Relaxed structures: VPBr

Sheets with different numbers of (0001) layers were taken from layered VPBr, stacked as in the bulk. Each sheet stands free in vacuum, and its atoms and in-plane lattice relaxed.

A sheet of VPBr (P63mc), 1 layer, spin-polarized, relaxed in PBE+D3(BJ) (GPAW):
3
Lattice="3.2844 0 0 -1.6422 2.8444 0 0 0 16.1212" pbc="T T F"
Br 0 1.896 6.478
V 0 0 8.25
P 0 1.896 9.632

A sheet of VPBr (P63mc), 2 layers, spin-polarized, relaxed in PBE+D3(BJ) (GPAW):
6
Lattice="3.2799 0 0 -1.6399 2.8405 0 0 0 21.9829" pbc="T T F"
Br 0 1.894 6.467
V 0 0 8.226
P 0 1.894 9.608
Br 1.64 0.947 12.373
V 0 0 14.124
P 1.64 0.947 15.507

A sheet of VPBr (P63mc), 4 layers, spin-polarized, relaxed in PBE+D3(BJ) (GPAW):
12
Lattice="3.2772 0 0 -1.6386 2.8381 0 0 0 33.7063" pbc="T T F"
Br 0 1.892 6.457
V 0 0 8.217
P 0 1.892 9.6
Br 1.639 0.946 12.36
V 0 0 14.099
P 1.639 0.946 15.48
Br 0 1.892 18.227
V 0 0 19.966
P 0 1.892 21.348
Br 1.639 0.946 24.102
V 0 0 25.855
P 1.639 0.946 27.24
